Computed properties of ScTi2FeO6 (R3)

ScTi2FeO6 was derived from ScBi2FeO6 (R3; itself made from BiFeO3 by substitution) by replacing Bi by Ti.

Method
VASP relaxed the cell in PBEsol, with PBE PAW potentials (O, Sc_sv, Ti_sv, Fe), a 520 eV cutoff, Gaussian smearing of 0.1 eV. That geometry also served for r2SCAN (VASP). A copy was also relaxed with the machine-learned potential MACE-MPA-0.

Computing times, on virtual CPUs of a shared server
Method | k-points | One run
PBEsol (VASP) | 7×7×7 | 3 min on 8 CPUs
r2SCAN (VASP) | 7×7×7 | 5 min on 12 CPUs
MACE-MPA-0 | n/a | under 1 s on 1 CPU
One run is the wall time to compute the 10-atom cell from scratch, at fixed geometry with those k-points, plus any analysis of its bands, orbitals and charges, which differs between methods.

The density of states is a broadened average over interpolated bands, and can be 20% or more from the value at the Fermi level itself. PBEsol often misses the gap of magnetic compounds like this one. The spins were started parallel, and another order may lie lower.

Structure
The crystal is trigonal (R3). Its primitive cell in fractional coordinates:
a, b, c = 5.484, 5.484, 5.484 Å; α, β, γ = 55.66°, 55.66°, 55.66°
O 0.1428 0.7972 0.404
O 0.7972 0.404 0.1428
O 0.404 0.1428 0.7972
O 0.6408 0.9048 0.2937
O 0.9048 0.2937 0.6408
O 0.2937 0.6408 0.9048
Sc 0.2231 0.2231 0.2231
Fe 0.7178 0.7178 0.7178
Ti 0.5139 0.5139 0.5139
Ti 0.0157 0.0157 0.0157

Properties
Property | Method and value
Formation energy (eV/atom) | PBEsol gives −2.804
Spin moment per atom (μB) | PBEsol gives 0.30, r2SCAN gives 0.30
Volume per atom (Å³) | PBEsol gives 10.49, MACE-MPA-0 gives 11.10
Bulk modulus (GPa) | MACE-MPA-0 gives 162
Density of states at E_F (states/eV per atom) | PBEsol gives 0.38, r2SCAN gives 0.23

It has no band gap in PBEsol, and the states at the Fermi level are mainly Fe d and Ti d.

Stability
At 0 K, MACE-MPA-0 finds no imaginary vibration in a supercell of 80 atoms.